Relaxed structures: KYHf2O6

In KYHf2O6, every Hf atom was replaced by Ti, Zr, Nb or Sn. Each began in the structure of KYHf2O6, and the atoms and the lattice relaxed within its symmetry.

KYTi2O6 (P4/mmm), unstable to distortion according to a learned potential, relaxed in r2SCAN (VASP):
{"group": "P4/mmm", "cell": {"a": 3.872, "c": 7.718}, "sites": [["K", "1c", 0.5, 0.5, 0], ["O", "1a", 0, 0, 0], ["O", "1b", 0, 0, 0.5], ["O", "4i", 0, 0.5, 0.2804], ["Ti", "2g", 0, 0, 0.2485], ["Y", "1d", 0.5, 0.5, 0.5]]}

KYZr2O6 (P4/mmm), unstable to distortion according to a learned potential, relaxed in r2SCAN (VASP):
{"group": "P4/mmm", "cell": {"a": 4.08, "c": 8.264}, "sites": [["K", "1c", 0.5, 0.5, 0], ["O", "1a", 0, 0, 0], ["O", "1b", 0, 0, 0.5], ["O", "4i", 0, 0.5, 0.2937], ["Y", "1d", 0.5, 0.5, 0.5], ["Zr", "2g", 0, 0, 0.252]]}

KYSn2O6 (P4/mmm), unstable to distortion according to a learned potential, relaxed in r2SCAN (VASP):
{"group": "P4/mmm", "cell": {"a": 4.016, "c": 8.087}, "sites": [["K", "1c", 0.5, 0.5, 0], ["O", "1a", 0, 0, 0], ["O", "1b", 0, 0, 0.5], ["O", "4i", 0, 0.5, 0.2898], ["Sn", "2g", 0, 0, 0.249], ["Y", "1d", 0.5, 0.5, 0.5]]}

KYTi2O6 (P4/mmm), held on the lattice of KYHf2O6, relaxed in r2SCAN (VASP):
{"group": "P4/mmm", "cell": {"a": 4.044, "c": 8.164}, "sites": [["K", "1c", 0.5, 0.5, 0], ["O", "1a", 0, 0, 0], ["O", "1b", 0, 0, 0.5], ["O", "4i", 0, 0.5, 0.2853], ["Ti", "2g", 0, 0, 0.2533], ["Y", "1d", 0.5, 0.5, 0.5]]}

KYTi2O6 (P4/mmm), held on the lattice of KYHf2O6, relaxed in PBE (VASP):
{"group": "P4/mmm", "cell": {"a": 4.077, "c": 8.228}, "sites": [["K", "1c", 0.5, 0.5, 0], ["O", "1a", 0, 0, 0], ["O", "1b", 0, 0, 0.5], ["O", "4i", 0, 0.5, 0.2865], ["Ti", "2g", 0, 0, 0.2549], ["Y", "1d", 0.5, 0.5, 0.5]]}
